Monoclinic HfPt2Te6 from first principles

This crystal was modelled from HfPt2Se6 (C2/m; itself made from PtSe2 by substitution) by replacing Se by Te.

How was it computed?
PBE+D3(BJ): plane-wave DFT, gave the structure
r2SCAN+D3(BJ)-ATM: meta-GGA DFT, at the PBE+D3(BJ) geometry

Computing times, on virtual CPUs of a shared Intel Xeon (Granite Rapids) server
Method | k-points | One run
PBE+D3(BJ) | 8×6×8 | 4.6 min on 2 CPUs
r2SCAN+D3(BJ)-ATM | 8×6×8 | 4 min on 4 CPUs
One run is the wall time to compute the 9-atom cell from scratch, at fixed geometry with those k-points, plus any analysis of its bands, orbitals and charges, which differs between methods.

A machine-learned potential finds that this structure, once disturbed, distorts and gains at least 26 meV per atom. The density of states is a broadened average over interpolated bands, and can be 20% or more from the value at the Fermi level itself.

Where are the atoms?
The crystal is monoclinic, C2/m (No. 12), with a = 20.130 Å, b = 4.010 Å, c = 5.898 Å, β = 91.3°. Its sites are Te 4i (0.7247, 0, 0.241), 4i (0.3817, 0, 0.263), 4i (0.0572, 0, 0.293); Hf 2b (0, 1/2, 0); Pt 4i (0.1656, 0, 0.009).

What does the calculation predict?
Property | PBE+D3(BJ) | r2SCAN+D3(BJ)-ATM
Formation energy (eV/atom) | −0.443 | n/a
Volume per atom (Å³) | 26.44 | n/a
Density of states at E_F (states/eV per atom) | 0.31 | 0.23
Highest phonon at Γ (cm⁻¹) | 175 | n/a

It has no band gap in PBE+D3(BJ).

What is known of its stability?
At 0 K, PBE+D3(BJ) finds it unstable, with imaginary vibration at the zone centre (down to 43i cm⁻¹).